Relaxed structures: TiCo

Biaxial strain was applied to TiCo in the (110) plane. Positive strain is tensile. The atoms and the rest of the lattice relaxed, so that the only stress is the imposed one.

TiCo (Pm-3m), +1% biaxial strain in the (110) plane, spin-polarized, relaxed in r2SCAN (our DFT code):
{"group": "Cmmm", "cell": {"a": 4.195, "b": 4.266, "c": 3.017}, "sites": [["Co", "2c", 0, 0.5, 0.5], ["Ti", "2a", 0, 0, 0]]}

TiCo (Pm-3m), +1% biaxial strain in the (110) plane, spin-polarized, relaxed in LDA (GPAW) (doubtful):
{"group": "Cmmm", "cell": {"a": 4.055, "b": 4.148, "c": 2.933}, "sites": [["Co", "2c", 0, 0.5, 0.5], ["Ti", "2a", 0, 0, 0]]}

TiCo (Pm-3m), +2% biaxial strain in the (110) plane, spin-polarized, relaxed in r2SCAN (our DFT code):
{"group": "Cmmm", "cell": {"a": 4.165, "b": 4.309, "c": 3.047}, "sites": [["Co", "2c", 0, 0.5, 0.5], ["Ti", "2a", 0, 0, 0]]}

TiCo (Pm-3m), +2% biaxial strain in the (110) plane, spin-polarized, relaxed in LDA (GPAW) (doubtful):
{"group": "Cmmm", "cell": {"a": 4.005, "b": 4.189, "c": 2.962}, "sites": [["Co", "2c", 0, 0.5, 0.5], ["Ti", "2a", 0, 0, 0]]}

TiCo (Pm-3m), +3% biaxial strain in the (110) plane, spin-polarized, relaxed in r2SCAN (our DFT code):
{"group": "Cmmm", "cell": {"a": 4.135, "b": 4.351, "c": 3.076}, "sites": [["Co", "2c", 0, 0.5, 0.5], ["Ti", "2a", 0, 0, 0]]}

TiCo (Pm-3m), +3% biaxial strain in the (110) plane, spin-polarized, relaxed in PBEsol (our DFT code):
{"group": "Cmmm", "cell": {"a": 4.024, "b": 4.285, "c": 3.03}, "sites": [["Co", "2c", 0, 0.5, 0.5], ["Ti", "2a", 0, 0, 0]]}

TiCo (Pm-3m), +3% biaxial strain in the (110) plane, spin-polarized, relaxed in LDA (GPAW) (doubtful):
{"group": "Cmmm", "cell": {"a": 3.957, "b": 4.23, "c": 2.991}, "sites": [["Co", "2c", 0, 0.5, 0.5], ["Ti", "2a", 0, 0, 0]]}

TiCo (Pm-3m), +3% biaxial strain in the (110) plane, other dimensions held, spin-polarized, relaxed in r2SCAN (our DFT code):
{"group": "Cmmm", "cell": {"a": 4.224, "b": 4.351, "c": 3.076}, "sites": [["Co", "2c", 0, 0.5, 0.5], ["Ti", "2a", 0, 0, 0]]}

TiCo (Pm-3m), +3% biaxial strain in the (110) plane, other dimensions held, spin-polarized, relaxed in PBEsol (our DFT code):
{"group": "Cmmm", "cell": {"a": 4.161, "b": 4.285, "c": 3.03}, "sites": [["Co", "2c", 0, 0.5, 0.5], ["Ti", "2a", 0, 0, 0]]}

TiCo (Pm-3m), +3% biaxial strain in the (110) plane, other dimensions held, spin-polarized, relaxed in LDA (GPAW) (doubtful):
{"group": "Cmmm", "cell": {"a": 4.107, "b": 4.23, "c": 2.991}, "sites": [["Co", "2c", 0, 0.5, 0.5], ["Ti", "2a", 0, 0, 0]]}
